Relaxed structures: ScInN2

In ScInN2, every In atom was replaced by Al or Ga. Each began in the structure of ScInN2, and the atoms and the lattice relaxed within its symmetry.

ScInN2 (Amm2), relaxed in HSE06:
{"group": "Amm2", "cell": {"a": 4.569, "b": 4.57, "c": 13.706}, "sites": [["In", "2a", 0, 0, 0.6656], ["In", "2b", 0.5, 0, 0.1674], ["In", "2b", 0.5, 0, 0.8349], ["N", "2a", 0, 0, 0.1668], ["N", "2a", 0, 0, 0.4943], ["N", "2a", 0, 0, 0.8361], ["N", "2b", 0.5, 0, 0.0014], ["N", "2b", 0.5, 0, 0.3368], ["N", "2b", 0.5, 0, 0.6656], ["Sc", "2a", 0, 0, 0.3331], ["Sc", "2a", 0, 0, 0.9992], ["Sc", "2b", 0.5, 0, 0.4988]]}

ScInN2 (Amm2), relaxed in PBEsol:
{"group": "Amm2", "cell": {"a": 4.563, "b": 4.564, "c": 13.696}, "sites": [["In", "2a", 0, 0, 0.6652], ["In", "2b", 0.5, 0, 0.1676], ["In", "2b", 0.5, 0, 0.8351], ["N", "2a", 0, 0, 0.1667], ["N", "2a", 0, 0, 0.4933], ["N", "2a", 0, 0, 0.8367], ["N", "2b", 0.5, 0, 0.0016], ["N", "2b", 0.5, 0, 0.3376], ["N", "2b", 0.5, 0, 0.6657], ["Sc", "2a", 0, 0, 0.3333], ["Sc", "2a", 0, 0, 0.9989], ["Sc", "2b", 0.5, 0, 0.4983]]}

ScInN2 (Amm2), relaxed in r2SCAN:
{"group": "Amm2", "cell": {"a": 4.582, "b": 4.583, "c": 13.749}, "sites": [["In", "2a", 0, 0, 0.6655], ["In", "2b", 0.5, 0, 0.1674], ["In", "2b", 0.5, 0, 0.8349], ["N", "2a", 0, 0, 0.1667], ["N", "2a", 0, 0, 0.4941], ["N", "2a", 0, 0, 0.8363], ["N", "2b", 0.5, 0, 0.0014], ["N", "2b", 0.5, 0, 0.337], ["N", "2b", 0.5, 0, 0.6657], ["Sc", "2a", 0, 0, "1/3"], ["Sc", "2a", 0, 0, 0.9991], ["Sc", "2b", 0.5, 0, 0.4986]]}

ScInN2 (Amm2), relaxed in PBE0:
{"group": "Amm2", "cell": {"a": 4.569, "b": 4.569, "c": 13.704}, "sites": [["In", "2a", 0, 0, 0.6656], ["In", "2b", 0.5, 0, 0.1674], ["In", "2b", 0.5, 0, 0.8348], ["N", "2a", 0, 0, 0.1668], ["N", "2a", 0, 0, 0.4943], ["N", "2a", 0, 0, 0.8361], ["N", "2b", 0.5, 0, 0.0014], ["N", "2b", 0.5, 0, 0.3368], ["N", "2b", 0.5, 0, 0.6655], ["Sc", "2a", 0, 0, 0.3331], ["Sc", "2a", 0, 0, 0.9993], ["Sc", "2b", 0.5, 0, 0.4989]]}

ScAlN2 (Amm2), relaxed in HSE06:
{"group": "Amm2", "cell": {"a": 4.326, "b": 4.33, "c": 12.704}, "sites": [["Al", "2a", 0, 0, 0.6686], ["Al", "2b", 0.5, 0, 0.1695], ["Al", "2b", 0.5, 0, 0.8293], ["N", "2a", 0, 0, 0.1656], ["N", "2a", 0, 0, 0.5081], ["N", "2a", 0, 0, 0.8253], ["N", "2b", 0.5, 0, 0.3264], ["N", "2b", 0.5, 0, 0.6747], ["N", "2b", 0.5, 0, 0.9988], ["Sc", "2a", 0, 0, 0.0004], ["Sc", "2a", 0, 0, 0.3293], ["Sc", "2b", 0.5, 0, 0.5039]]}

ScAlN2 (Amm2), relaxed in PBEsol:
{"group": "Amm2", "cell": {"a": 4.32, "b": 4.324, "c": 12.699}, "sites": [["Al", "2a", 0, 0, 0.6684], ["Al", "2b", 0.5, 0, 0.169], ["Al", "2b", 0.5, 0, 0.8303], ["N", "2a", 0, 0, 0.1655], ["N", "2a", 0, 0, 0.5073], ["N", "2a", 0, 0, 0.8258], ["N", "2b", 0.5, 0, 0.3269], ["N", "2b", 0.5, 0, 0.6746], ["N", "2b", 0.5, 0, 0.9989], ["Sc", "2a", 0, 0, 0.3297], ["Sc", "2a", 0, 0, 0], ["Sc", "2b", 0.5, 0, 0.5036]]}

ScAlN2 (Amm2), relaxed in r2SCAN:
{"group": "Amm2", "cell": {"a": 4.337, "b": 4.341, "c": 12.725}, "sites": [["Al", "2a", 0, 0, 0.6685], ["Al", "2b", 0.5, 0, 0.1695], ["Al", "2b", 0.5, 0, 0.8295], ["N", "2a", 0, 0, 0.1656], ["N", "2a", 0, 0, 0.5084], ["N", "2a", 0, 0, 0.8251], ["N", "2b", 0.5, 0, 0.3262], ["N", "2b", 0.5, 0, 0.6748], ["N", "2b", 0.5, 0, 0.9986], ["Sc", "2a", 0, 0, 0.0003], ["Sc", "2a", 0, 0, 0.3296], ["Sc", "2b", 0.5, 0, 0.5038]]}

ScAlN2 (Amm2), relaxed in PBE0:
{"group": "Amm2", "cell": {"a": 4.326, "b": 4.33, "c": 12.704}, "sites": [["Al", "2a", 0, 0, 0.6686], ["Al", "2b", 0.5, 0, 0.1695], ["Al", "2b", 0.5, 0, 0.8293], ["N", "2a", 0, 0, 0.1656], ["N", "2a", 0, 0, 0.508], ["N", "2a", 0, 0, 0.8253], ["N", "2b", 0.5, 0, 0.3264], ["N", "2b", 0.5, 0, 0.6746], ["N", "2b", 0.5, 0, 0.9989], ["Sc", "2a", 0, 0, 0.0005], ["Sc", "2a", 0, 0, 0.3293], ["Sc", "2b", 0.5, 0, 0.5039]]}

ScGaN2 (Amm2), relaxed in HSE06:
{"group": "Amm2", "cell": {"a": 4.405, "b": 4.41, "c": 12.884}, "sites": [["Ga", "2a", 0, 0, 0.6678], ["Ga", "2b", 0.5, 0, 0.1695], ["Ga", "2b", 0.5, 0, 0.8315], ["N", "2a", 0, 0, 0.1649], ["N", "2a", 0, 0, 0.5031], ["N", "2a", 0, 0, 0.8275], ["N", "2b", 0.5, 0, 0.0002], ["N", "2b", 0.5, 0, 0.3292], ["N", "2b", 0.5, 0, 0.6741], ["Sc", "2a", 0, 0, 0.0005], ["Sc", "2a", 0, 0, 0.3283], ["Sc", "2b", 0.5, 0, 0.5035]]}

ScGaN2 (Amm2), relaxed in PBEsol:
{"group": "Amm2", "cell": {"a": 4.399, "b": 4.404, "c": 12.873}, "sites": [["Ga", "2a", 0, 0, 0.6675], ["Ga", "2b", 0.5, 0, 0.1693], ["Ga", "2b", 0.5, 0, 0.8325], ["N", "2a", 0, 0, 0.1647], ["N", "2a", 0, 0, 0.5021], ["N", "2a", 0, 0, 0.8278], ["N", "2b", 0.5, 0, 0.0004], ["N", "2b", 0.5, 0, 0.3299], ["N", "2b", 0.5, 0, 0.6744], ["Sc", "2a", 0, 0, 0.3284], ["Sc", "2a", 0, 0, 0.9999], ["Sc", "2b", 0.5, 0, 0.5031]]}

ScGaN2 (Amm2), relaxed in r2SCAN:
{"group": "Amm2", "cell": {"a": 4.417, "b": 4.422, "c": 12.902}, "sites": [["Ga", "2a", 0, 0, 0.6678], ["Ga", "2b", 0.5, 0, 0.1695], ["Ga", "2b", 0.5, 0, 0.8318], ["N", "2a", 0, 0, 0.1648], ["N", "2a", 0, 0, 0.5032], ["N", "2a", 0, 0, 0.8273], ["N", "2b", 0.5, 0, 0.0001], ["N", "2b", 0.5, 0, 0.3292], ["N", "2b", 0.5, 0, 0.6744], ["Sc", "2a", 0, 0, 0.0003], ["Sc", "2a", 0, 0, 0.3283], ["Sc", "2b", 0.5, 0, 0.5035]]}

ScGaN2 (Amm2), relaxed in PBE0:
{"group": "Amm2", "cell": {"a": 4.404, "b": 4.409, "c": 12.881}, "sites": [["Ga", "2a", 0, 0, 0.6679], ["Ga", "2b", 0.5, 0, 0.1695], ["Ga", "2b", 0.5, 0, 0.8315], ["N", "2a", 0, 0, 0.1649], ["N", "2a", 0, 0, 0.5031], ["N", "2a", 0, 0, 0.8274], ["N", "2b", 0.5, 0, 0.0002], ["N", "2b", 0.5, 0, 0.3292], ["N", "2b", 0.5, 0, 0.6741], ["Sc", "2a", 0, 0, 0.0005], ["Sc", "2a", 0, 0, 0.3283], ["Sc", "2b", 0.5, 0, 0.5035]]}

ScGaN2 (Amm2), held on the lattice of ScInN2, relaxed in HSE06:
{"group": "Amm2", "cell": {"a": 4.569, "b": 4.57, "c": 13.706}, "sites": [["Ga", "2a", 0, 0, 0.6682], ["Ga", "2b", 0.5, 0, 0.1673], ["Ga", "2b", 0.5, 0, 0.8187], ["N", "2a", 0, 0, 0.1668], ["N", "2a", 0, 0, 0.5046], ["N", "2a", 0, 0, 0.8239], ["N", "2b", 0.5, 0, 0.0123], ["N", "2b", 0.5, 0, 0.3273], ["N", "2b", 0.5, 0, 0.6728], ["Sc", "2a", 0, 0, 0.0075], ["Sc", "2a", 0, 0, 0.3256], ["Sc", "2b", 0.5, 0, 0.5049]]}

ScGaN2 (Amm2), held on the lattice of ScInN2, relaxed in PBEsol:
{"group": "Amm2", "cell": {"a": 4.563, "b": 4.564, "c": 13.696}, "sites": [["Ga", "2a", 0, 0, 0.6691], ["Ga", "2b", 0.5, 0, 0.1674], ["Ga", "2b", 0.5, 0, 0.8219], ["N", "2a", 0, 0, 0.1664], ["N", "2a", 0, 0, 0.501], ["N", "2a", 0, 0, 0.8251], ["N", "2b", 0.5, 0, 0.0106], ["N", "2b", 0.5, 0, 0.3297], ["N", "2b", 0.5, 0, 0.6738], ["Sc", "2a", 0, 0, 0.0062], ["Sc", "2a", 0, 0, 0.3272], ["Sc", "2b", 0.5, 0, 0.5018]]}

ScGaN2 (Amm2), held on the lattice of ScInN2, relaxed in r2SCAN:
{"group": "Amm2", "cell": {"a": 4.582, "b": 4.583, "c": 13.75}, "sites": [["Ga", "2a", 0, 0, 0.6685], ["Ga", "2b", 0.5, 0, 0.1671], ["Ga", "2b", 0.5, 0, 0.8187], ["N", "2a", 0, 0, 0.1668], ["N", "2a", 0, 0, 0.5034], ["N", "2a", 0, 0, 0.8236], ["N", "2b", 0.5, 0, 0.0131], ["N", "2b", 0.5, 0, 0.328], ["N", "2b", 0.5, 0, 0.6732], ["Sc", "2a", 0, 0, 0.0077], ["Sc", "2a", 0, 0, 0.3261], ["Sc", "2b", 0.5, 0, 0.5038]]}

ScGaN2 (Amm2), held on the lattice of ScInN2, relaxed in PBE0:
{"group": "Amm2", "cell": {"a": 4.569, "b": 4.569, "c": 13.704}, "sites": [["Ga", "2a", 0, 0, 0.6682], ["Ga", "2b", 0.5, 0, 0.1672], ["Ga", "2b", 0.5, 0, 0.8185], ["N", "2a", 0, 0, 0.1669], ["N", "2a", 0, 0, 0.5047], ["N", "2a", 0, 0, 0.8239], ["N", "2b", 0.5, 0, 0.0124], ["N", "2b", 0.5, 0, 0.3273], ["N", "2b", 0.5, 0, 0.6728], ["Sc", "2a", 0, 0, 0.0075], ["Sc", "2a", 0, 0, 0.3255], ["Sc", "2b", 0.5, 0, 0.5049]]}
